Relaxed structures: CuSiF6

In CuSiF6, a fraction x of the Si atoms was replaced by Sn. Every composition used one cell of 16 atoms with 2 of these sites, and the atoms and the lattice relaxed.

CuSiF6 (P-1), spin-polarized, relaxed in HSE06 (VASP):
{"group": "P-1", "cell": {"a": 4.884, "b": 5.045, "c": 5.075, "alpha": 62.21, "beta": 89.9, "gamma": 61.34}, "sites": [["Cu", "1a", 0, 0, 0], ["F", "2i", 0.1719, 0.0993, 0.2637], ["F", "2i", 0.2661, 0.0998, 0.7314], ["F", "2i", 0.3922, 0.4212, 0.2866], ["Si", "1f", 0.5, 0, 0.5]]}

CuSiF6 (P-1), spin-polarized, relaxed in PBEsol (GPAW):
{"group": "P-1", "cell": {"a": 4.75, "b": 4.944, "c": 5.048, "alpha": 63.12, "beta": 89.77, "gamma": 61.36}, "sites": [["Cu", "1a", 0, 0, 0], ["F", "2i", 0.1446, 0.1275, 0.2598], ["F", "2i", 0.2621, 0.1299, 0.7309], ["F", "2i", 0.4216, 0.4154, 0.2883], ["Si", "1f", 0.5, 0, 0.5]]}

Cu2SnSiF12 (P-1), spin-polarized, relaxed in PBEsol (GPAW) (doubtful):
{"group": "P-1", "cell": {"a": 4.992, "b": 5.457, "c": 7.203, "alpha": 85.08, "beta": 89.97, "gamma": 86.69}, "sites": [["Cu", "1a", 0, 0, 0], ["Cu", "1h", 0.5, 0.5, 0.5], ["F", "2i", 0.121, 0.0077, 0.2736], ["F", "2i", 0.1835, 0.3392, 0.9261], ["F", "2i", 0.194, 0.7255, 0.561], ["F", "2i", 0.2549, 0.1641, 0.5598], ["F", "2i", 0.3244, 0.8339, 0.9353], ["F", "2i", 0.3531, 0.5045, 0.2559], ["Si", "1b", 0, 0, 0.5], ["Sn", "1e", 0.5, 0.5, 0]]}

Cu2SnSiF12 (P-1), spin-polarized, relaxed in r2SCAN (VASP):
{"group": "P-1", "cell": {"a": 4.91, "b": 5.374, "c": 7.241, "alpha": 84.09, "beta": 89.69, "gamma": 88.0}, "sites": [["Cu", "1a", 0, 0, 0], ["Cu", "1h", 0.5, 0.5, 0.5], ["F", "2i", 0.1307, 0.0121, 0.2812], ["F", "2i", 0.172, 0.3325, 0.9307], ["F", "2i", 0.1885, 0.7255, 0.5631], ["F", "2i", 0.2583, 0.168, 0.5653], ["F", "2i", 0.325, 0.8354, 0.9318], ["F", "2i", 0.3584, 0.5104, 0.2553], ["Si", "1b", 0, 0, 0.5], ["Sn", "1e", 0.5, 0.5, 0]]}

CuSnF6 (P-1), spin-polarized, relaxed in HSE06 (VASP):
{"group": "P-1", "cell": {"a": 5.233, "b": 5.331, "c": 5.458, "alpha": 62.19, "beta": 89.85, "gamma": 61.91}, "sites": [["Cu", "1a", 0, 0, 0], ["F", "2i", 0.1479, 0.0965, 0.2505], ["F", "2i", 0.2481, 0.1037, 0.7538], ["F", "2i", 0.3751, 0.467, 0.2655], ["Sn", "1f", 0.5, 0, 0.5]]}

CuSnF6 (P-1), spin-polarized, relaxed in PBEsol (GPAW):
{"group": "P-1", "cell": {"a": 5.076, "b": 5.145, "c": 5.419, "alpha": 62.89, "beta": 89.76, "gamma": 61.98}, "sites": [["Cu", "1a", 0, 0, 0], ["F", "2i", 0.1222, 0.1217, 0.2504], ["F", "2i", 0.2469, 0.1317, 0.754], ["F", "2i", 0.3969, 0.4715, 0.264], ["Sn", "1f", 0.5, 0, 0.5]]}

CuSnF6 (P-1), spin-polarized, relaxed in r2SCAN (VASP):
{"group": "P-1", "cell": {"a": 5.002, "b": 5.037, "c": 5.413, "alpha": 63.37, "beta": 89.65, "gamma": 61.98}, "sites": [["Cu", "1a", 0, 0, 0], ["F", "2i", 0.1166, 0.1297, 0.2487], ["F", "2i", 0.2428, 0.1429, 0.7515], ["F", "2i", 0.4089, 0.4742, 0.2631], ["Sn", "1f", 0.5, 0, 0.5]]}
